Relaxed structures: Nb2VCN2

In Nb2VCN2, every Nb atom was replaced by Ti, Zr or Hf. Each began in the structure of Nb2VCN2, and the atoms and the lattice relaxed within its symmetry.

Nb2VCN2 (Cm), relaxed in r2SCAN:
{"group": "Cm", "cell": {"a": 7.561, "b": 2.931, "c": 5.752, "beta": 103.32}, "sites": [["C", "2a", 0.4486, 0, 0.1247], ["N", "2a", 0.1097, 0, 0.768], ["N", "2a", 0.2753, 0.5, 0.444], ["Nb", "2a", 0.2237, 0.5, 0.0637], ["Nb", "2a", 0.3883, 0, 0.7142], ["V", "2a", 0.0543, 0, 0.3854]]}

Ti2VCN2 (Cm), spin-polarized, relaxed in r2SCAN (doubtful):
{"group": "Cm", "cell": {"a": 7.304, "b": 2.882, "c": 5.684, "beta": 104.75}, "sites": [["C", "2a", 0.4447, 0, 0.1217], ["N", "2a", 0.1116, 0, 0.7675], ["N", "2a", 0.2773, 0.5, 0.4464], ["Ti", "2a", 0.2207, 0.5, 0.0649], ["Ti", "2a", 0.391, 0, 0.711], ["V", "2a", 0.0546, 0, 0.3885]]}

Zr2VCN2 (Cm), relaxed in r2SCAN:
{"group": "Cm", "cell": {"a": 7.736, "b": 3.085, "c": 5.991, "beta": 104.68}, "sites": [["C", "2a", 0.4492, 0, 0.1448], ["N", "2a", 0.1118, 0, 0.7589], ["N", "2a", 0.274, 0.5, 0.4444], ["V", "2a", 0.0517, 0, 0.3845], ["Zr", "2a", 0.2252, 0.5, 0.0712], ["Zr", "2a", 0.3882, 0, 0.6962]]}

Hf2VCN2 (Cm), relaxed in r2SCAN:
{"group": "Cm", "cell": {"a": 7.662, "b": 3.055, "c": 5.949, "beta": 104.43}, "sites": [["C", "2a", 0.4465, 0, 0.1353], ["Hf", "2a", 0.2245, 0.5, 0.0733], ["Hf", "2a", 0.3898, 0, 0.698], ["N", "2a", 0.1125, 0, 0.7631], ["N", "2a", 0.2743, 0.5, 0.4466], ["V", "2a", 0.0524, 0, 0.3837]]}

Hf2VCN2 (Cm), held on the lattice of Nb2VCN2, relaxed in PBEsol:
{"group": "Cm", "cell": {"a": 7.51, "b": 2.911, "c": 5.715, "beta": 103.18}, "sites": [["C", "2a", 0.4499, 0, 0.1372], ["Hf", "2a", 0.2245, 0.5, 0.0664], ["Hf", "2a", 0.3894, 0, 0.7039], ["N", "2a", 0.1127, 0, 0.7623], ["N", "2a", 0.2687, 0.5, 0.4434], ["V", "2a", 0.0549, 0, 0.3868]]}

Hf2VCN2 (Cm), held on the lattice of Nb2VCN2, relaxed in r2SCAN:
{"group": "Cm", "cell": {"a": 7.561, "b": 2.931, "c": 5.752, "beta": 103.33}, "sites": [["C", "2a", 0.4488, 0, 0.1337], ["Hf", "2a", 0.2242, 0.5, 0.0695], ["Hf", "2a", 0.3902, 0, 0.7021], ["N", "2a", 0.1128, 0, 0.7644], ["N", "2a", 0.2702, 0.5, 0.4456], ["V", "2a", 0.0538, 0, 0.3847]]}
